Zr2Ti2C3 (R-3m)

Zr2Ti2C3 was built from Zr2W2C3 (R-3m; itself made from Nb4C3 by substitution) by replacing W by Ti.

Structure relaxed by r2SCAN in a DFT program. Relaxed separately: the hybrid HISS and PBEsol.

Computing times, on virtual CPUs of a shared AMD EPYC server
Method | k-points | One run
r2SCAN | 13×13×13 | 49 s on 1 CPU
PBEsol | 13×13×13 | 48 s on 1 CPU
HISS | 11×11×11 | 44 s on 12 CPUs
PBEsol+DMFT (w2dynamics) | 12×12×12 | not given
One run is the wall time to compute the 7-atom cell from scratch, at fixed geometry with those k-points, plus any analysis of its bands, orbitals and charges, which differs between methods. DMFT's k-points and times are for primitive cells, which can have fewer atoms, and one run covers its bands and all the iterations of its loop.

The formation energy's elemental references include diamond-cubic C. The resistivity is only the part that phonons cause in a perfect, ordered crystal, by the Boltzmann equation with harmonic phonons and no thermal expansion. In tests, half of 74 compounds measured 1.1 to 2 times r2SCAN's value, or 1.2 to 2.1 times PBEsol's, in part from their defects. A quarter measured more, carbides often several times as much, and a few about a third less than was computed. The mean over directions is the inverse of the mean conductivity, and is near a polycrystal's value. HISS tends to make a metal's bands too wide and its moments too large, so a GGA is often nearer to measurement. HISS is a doubly range-separated hybrid on PBE, with exact exchange only at middle range.

The crystal is trigonal (R-3m). Its primitive cell in POSCAR format:
Zr2Ti2C3
1.0
-3.2478 0 0
1.6239 -2.8127 0
1.6239 0.9376 10.2214
C Zr Ti
3 2 2
Direct
0.4807 0.2403 0.721
0 0 0
0.5193 0.7597 0.279
0.753 0.3765 0.1295
0.247 0.6235 0.8705
0.2493 0.1246 0.3739
0.7507 0.8754 0.6261

Method | Formation energy (eV/atom) | Volume per atom (Å³) | Resistivity from phonons at 300 K (mean over directions), in μΩ cm | Bulk modulus (GPa)
r2SCAN | −0.901 | 13.34 | n/a | n/a
HISS | n/a | 13.12 | n/a | n/a
PBEsol | −0.797 | 12.97 | 59.2 | 168

It has no band gap in r2SCAN, and the states at the Fermi level are mainly Ti d. It has none in HISS either. Dynamical mean-field theory (PBEsol+DMFT in w2dynamics; U = 3.7 eV and J = 0.57 eV on Ti d) describes the paramagnet at 600 K. Such results depend on U and J. The paramagnet is a Fermi liquid. It has a mass enhancement of 1.1 and no large unscreened d moment.

At 0 K, r2SCAN finds an imaginary vibration in a supercell of 875 atoms, which may only come from too few k-points, though PBEsol finds no imaginary vibration in a supercell of 875 atoms.